BaMg2Cu2 (I4/mmm)

This crystal was derived from BaMg2Au2 (I4/mmm) by replacing Au by Cu.

How was it computed?
Structure relaxed by r2SCAN in a DFT program. Relaxed separately: the hybrid HSE06.

Computing times, on virtual CPUs of a shared Intel Xeon server
Method | k-points | One run
r2SCAN | 9×9×9 | 70 s on 1 CPU
r2SCAN+SOC | 9×9×9 | 1.7 min on 1 CPU
HSE06 | 7×7×7 | 62 s on 4 CPUs
HSE03+SOC | 7×7×7 | 2.5 min on 16 CPUs
One run is the wall time to compute the 5-atom cell from scratch, at fixed geometry with those k-points, plus any analysis of its bands, orbitals and charges, which differs between methods.

The plasma energy is the unscreened one, from the bands' slopes on the Fermi surface, which was sampled on a fine grid of its own, and not on the k-mesh. It is not the plasmon's energy, which is shifted by transitions between bands. Among metals that have been measured, Drude fits to optical data mostly come within 10% of such values for simple and noble metals. They are up to about 40% lower for transition metals and their compounds, and lower still for strongly correlated ones. The mean over directions is a root mean square. The resistivity is only the part that phonons cause in a perfect, ordered crystal, by the Boltzmann equation with harmonic phonons and no thermal expansion. In tests, half of 74 compounds measured 1.1 to 2 times r2SCAN's value, or 1.2 to 2.1 times PBEsol's, in part from their defects. A quarter measured more, carbides often several times as much, and a few about a third less than was computed. The mean over directions is the inverse of the mean conductivity, and is near a polycrystal's value. HSE06 tends to make a metal's bands too wide and its moments too large, so a GGA is often nearer to measurement.

What does the calculation predict?
Formation energy (eV/atom): r2SCAN gives −0.006, HSE06 gives −0.041
Volume per atom (Å³): r2SCAN gives 23.59, HSE06 gives 24.53
Resistivity from phonons at 300 K (mean over directions), in μΩ cm: r2SCAN gives 17.1
Drude plasma energy (mean over directions), in eV: r2SCAN gives 4.93

It has no band gap in r2SCAN. It has none in HSE06 or HSE03+SOC either.

What is known of its stability?
At 0 K, r2SCAN finds no imaginary vibration in a supercell of 135 atoms.

Where are the atoms?
data_BaMg2Cu2
_symmetry_space_group_name_H-M 'I4/mmm'
_symmetry_Int_Tables_number 139
_cell_length_a 4.402
_cell_length_b 4.402
_cell_length_c 12.177
_cell_angle_alpha 90
_cell_angle_beta 90
_cell_angle_gamma 90
loop_
_atom_site_label
_atom_site_fract_x
_atom_site_fract_y
_atom_site_fract_z
Mg1 0 0.5 0.25
Ba1 0 0 0
Cu1 0 0 0.3921